VNiAs (P-62m)

This crystal was derived from MoNiAs (P-62m) by replacing Mo by V.

We optimised the atoms and lattice with plane-wave r2SCAN in our DFT code, keeping the symmetry. For comparison we relaxed it with PBEsol (our DFT code).

Computing times, on virtual CPUs of a shared AMD EPYC server
Method | k-points | One run
r2SCAN (our DFT code) | 6×6×8 | 64 s on 1 CPU
PBEsol (our DFT code) | 6×6×8 | 42 s on 1 CPU
MS2 (VASP) | 6×6×8 | not given
TASK (VASP) | 6×6×8 | not given
HSE06 (our DFT code) | 6×6×8 | 98 s on 6 CPUs
PBEsol+DMFT (w2dynamics) | 12×8×8 | not given
One run is the wall time to compute the 9-atom cell from scratch, at fixed geometry with those k-points, plus any analysis of its bands, orbitals and charges, which differs between methods. DMFT's k-points and times are for primitive cells, which can have fewer atoms, and one run covers its bands and all the iterations of its loop.

The properties listed below are for a state with no moment on Ni. The resistivity is only the part that phonons cause in a perfect, ordered crystal, by the Boltzmann equation with harmonic phonons and no thermal expansion. In tests, half of 74 compounds measured 1.1 to 2 times r2SCAN's value, or 1.2 to 2.1 times PBEsol's, in part from their defects. A quarter measured more, carbides often several times as much, and a few about a third less than was computed. With a mean free path under about 3 nm a real metal's resistivity begins to saturate. That is left out, and may be why PBEsol puts titanium's and vanadium's about 25% high. The mean over directions is the inverse of the mean conductivity, and is near a polycrystal's value.

Formation energy (eV/atom): r2SCAN gives −0.421, PBEsol gives −0.454
Volume per atom (Å³): r2SCAN gives 12.77, PBEsol gives 12.57
Resistivity from phonons at 300 K (mean over directions), in μΩ cm: PBEsol gives 73.7
Bulk modulus (GPa): PBEsol gives 201

It has no band gap in r2SCAN, and the states at the Fermi level are mainly V d. It has none in HSE06 either. Dynamical mean-field theory (PBEsol+DMFT in w2dynamics; U = 8.5 eV and J = 0.93 eV on Ni d; U = 4.9 eV and J = 0.64 eV on V d; a static U of 2 eV on As p) describes the paramagnet at 600 K. Such results depend on U and J, and some true Mott insulators stay metals. The paramagnet is a Fermi liquid. It has a mass enhancement of 1.8 and unscreened d moments of up to 0.9 μB.

At 0 K, r2SCAN finds an imaginary vibration in a supercell of 108 atoms, which may only come from too few k-points, though PBEsol finds no imaginary vibration in a supercell of 144 atoms.

The crystal is hexagonal (P-62m). Its primitive cell in extended XYZ format, in Å:
9
Lattice="5.9904 0 0 -2.9952 5.1879 0 0 0 3.6984" pbc="T T T"
Ni 4.483 0 1.849
Ni 0.754 1.305 1.849
Ni -2.242 3.882 1.849
As 0 0 0
As 0 3.459 1.849
As 2.995 1.729 1.849
V 2.469 0 0
V 1.761 3.05 0
V -1.234 2.138 0